Relaxed structures: WMo3Se3Te5

In WMo3Se3Te5, one Se atom in 9 (site 2 of 3) was replaced by Br or Sb. All runs used one cell of 36 atoms, in which the atoms and the lattice relaxed.

WMo3Se3Te5 (P3m1), relaxed in rev-vdW-DF2 (VASP):
{"group": "P3m1", "cell": {"a": 3.448, "c": 27.365}, "sites": [["Mo", "1a", 0, 0, 0.8812], ["Mo", "1b", "1/3", "2/3", 0.1127], ["Mo", "1b", "1/3", "2/3", 0.6351], ["Se", "1a", 0, 0, 0.0537], ["Se", "1a", 0, 0, 0.6941], ["Se", "1b", "1/3", "2/3", 0.9402], ["Te", "1a", 0, 0, 0.1807], ["Te", "1a", 0, 0, 0.5671], ["Te", "1b", "1/3", "2/3", 0.306], ["Te", "1b", "1/3", "2/3", 0.4419], ["Te", "1b", "1/3", "2/3", 0.8132], ["W", "1a", 0, 0, 0.374]]}

Br substituting for Se (site 2 of 3) in WMo3Se3Te5 (P3m1), 1 in 9, spin-polarized, relaxed in rev-vdW-DF2 (VASP):
{"group": "P31m", "cell": {"a": 5.976, "c": 27.382}, "sites": [["Br", "1a", 0, 0, 0.6928], ["Mo", "1a", 0, 0, 0.8818], ["Mo", "2b", "1/3", "2/3", 0.8816], ["Mo", "3c", 0, 0.6413, 0.6344], ["Mo", "3c", 0, 0.6666, 0.113], ["Se", "1a", 0, 0, 0.0541], ["Se", "2b", "1/3", "2/3", 0.0541], ["Se", "2b", "1/3", "2/3", 0.695], ["Se", "3c", 0, 0.6664, 0.9406], ["Te", "1a", 0, 0, 0.1809], ["Te", "1a", 0, 0, 0.5702], ["Te", "2b", "1/3", "2/3", 0.1809], ["Te", "2b", "1/3", "2/3", 0.5637], ["Te", "3c", 0, 0.6664, 0.306], ["Te", "3c", 0, 0.6668, 0.8138], ["Te", "3c", 0, 0.6673, 0.4417], ["W", "1a", 0, 0, 0.3738], ["W", "2b", "1/3", "2/3", 0.3739]]}

Sb substituting for Se (site 2 of 3) in WMo3Se3Te5 (P3m1), 1 in 9, relaxed in rev-vdW-DF2 (VASP):
{"group": "P31m", "cell": {"a": 6.003, "c": 27.112}, "sites": [["Mo", "1a", 0, 0, 0.1194], ["Mo", "2b", "1/3", "2/3", 0.1195], ["Mo", "3c", 0, 0.3332, 0.889], ["Mo", "3c", 0, 0.3587, 0.3632], ["Sb", "1a", 0, 0, 0.3003], ["Se", "1a", 0, 0, 0.9481], ["Se", "2b", "1/3", "2/3", 0.3028], ["Se", "2b", "1/3", "2/3", 0.9481], ["Se", "3c", 0, 0.3336, 0.0604], ["Te", "1a", 0, 0, 0.4256], ["Te", "1a", 0, 0, 0.8205], ["Te", "2b", "1/3", "2/3", 0.4343], ["Te", "2b", "1/3", "2/3", 0.8205], ["Te", "3c", 0, 0.3321, 0.188], ["Te", "3c", 0, 0.3325, 0.5577], ["Te", "3c", 0, 0.3336, 0.6943], ["W", "1a", 0, 0, 0.6262], ["W", "2b", "1/3", "2/3", 0.6259]]}
